Relaxed structures: Ag3Cu3Sn2

The amount of Cd in strained Ag3Cu3Sn2 was varied, by putting it in place of one Ag atom (site 1 of 2) in cells of 32 and 16 atoms. In each cell the atoms and the lattice normal to the strained plane relaxed.

Cd substituting for Ag (site 1 of 2) in Ag3Cu3Sn2 (Pmm2), under -0.75% of biaxial strain in the (100) plane (on the ordered crystal's own axes), 8.33% Cd, relaxed in LDA:
{"group": "Imm2", "cell": {"a": 9.013, "b": 11.343, "c": 9.705}, "sites": [["Ag", "2a", 0, 0, 0.4123], ["Ag", "2b", 0, 0.5, 0.3828], ["Ag", "2b", 0, 0.5, 0.884], ["Ag", "8e", 0.245, 0.1294, 0.3257], ["Ag", "8e", 0.2463, 0.1303, 0.8257], ["Cd", "2a", 0, 0, 0.91], ["Cu", "4d", 0, 0.114, 0.1628], ["Cu", "4d", 0, 0.1157, 0.6623], ["Cu", "4d", 0, 0.341, 0.1792], ["Cu", "4d", 0, 0.3411, 0.678], ["Cu", "8e", 0.2497, 0.2502, 0.5886], ["Sn", "4c", 0.2251, 0.5, 0.5888], ["Sn", "4c", 0.233, 0.5, 0.0866], ["Sn", "4d", 0, 0.2493, 0.4334], ["Sn", "4d", 0, 0.2541, 0.9345]]}

Cd substituting for Ag (site 1 of 2) in Ag3Cu3Sn2 (Pmm2), under -0.75% of biaxial strain in the (100) plane (on the ordered crystal's own axes), 16.7% Cd, relaxed in LDA:
{"group": "Fmm2", "cell": {"a": 9.075, "b": 11.343, "c": 9.705}, "sites": [["Ag", "4a", 0, 0, 0.402], ["Ag", "16e", 0.2463, 0.1301, 0.3259], ["Cd", "4a", 0, 0, 0.893], ["Cu", "8b", 0.25, 0.25, 0.089], ["Cu", "8c", 0, 0.1157, 0.1579], ["Cu", "8c", 0, 0.1586, 0.6809], ["Sn", "8c", 0, 0.2466, 0.4341], ["Sn", "8d", 0.2366, 0, 0.5887]]}
